Relaxed structures: Na2TiCrSe4

Superlattices of Na2TiCrSe4 and Li2TiCrSe4 were built with (010) interfaces. Each has n planes of Na and then n of Li, and n was varied. Indices refer to the conventional cell of the ordered crystal (P2/m). On the hexagonal axes of the simpler crystal in which Ti and Cr aren't told apart, (010) is of the type {11-20}. Each stands free: its atoms and lattice relaxed, so the two kinds of layer share one in-plane lattice. The two pure crystals are given unstrained, in the same structure.

Na2TiCrSe4 (P2/m), spin-polarized, relaxed in PBEsol (GPAW):
{"group": "P2/m", "cell": {"a": 6.496, "b": 3.72, "c": 7.125, "beta": 107.35}, "sites": [["Cr", "1f", 0, 0.5, 0.5], ["Na", "1a", 0, 0, 0], ["Na", "1e", 0.5, 0.5, 0], ["Se", "2m", 0.2309, 0, 0.7033], ["Se", "2n", 0.2588, 0.5, 0.2917], ["Ti", "1g", 0.5, 0, 0.5]]}

NaLiTiCrSe4 (P2/m), 1 + 1 superlattice, spin-polarized, relaxed in PBEsol (GPAW):
{"group": "P2/m", "cell": {"a": 6.428, "b": 3.689, "c": 6.87, "beta": 107.96}, "sites": [["Cr", "1f", 0, 0.5, 0.5], ["Li", "1a", 0, 0, 0], ["Na", "1e", 0.5, 0.5, 0], ["Se", "2m", 0.2288, 0, 0.7123], ["Se", "2n", 0.2491, 0.5, 0.2784], ["Ti", "1g", 0.5, 0, 0.5]]}

NaLiTiCrSe4 (P2), 2 + 2 superlattice, spin-polarized, relaxed in PBEsol (GPAW):
{"group": "P2", "cell": {"a": 6.443, "b": 7.382, "c": 6.873, "beta": 107.86}, "sites": [["Cr", "1b", 0, 0.2488, 0.5], ["Cr", "1b", 0, 0.7512, 0.5], ["Li", "1a", 0, 0.0012, 0], ["Li", "1c", 0.5, 0.2468, 0], ["Na", "1a", 0, 0.5009, 0], ["Na", "1c", 0.5, 0.7501, 0], ["Se", "2e", 0.2324, 0.0047, 0.7174], ["Se", "2e", 0.2365, 0.4953, 0.7113], ["Se", "2e", 0.2537, 0.7545, 0.2844], ["Se", "2e", 0.2567, 0.2458, 0.2775], ["Ti", "1d", 0.5, 0.0025, 0.5], ["Ti", "1d", 0.5, 0.4978, 0.5]]}

Li2TiCrSe4 (P2/m), spin-polarized, relaxed in PBEsol (GPAW):
{"group": "P2/m", "cell": {"a": 6.358, "b": 3.648, "c": 6.589, "beta": 108.43}, "sites": [["Cr", "1f", 0, 0.5, 0.5], ["Li", "1a", 0, 0, 0], ["Li", "1e", 0.5, 0.5, 0], ["Se", "2m", 0.2389, 0, 0.7284], ["Se", "2n", 0.2501, 0.5, 0.2666], ["Ti", "1g", 0.5, 0, 0.5]]}
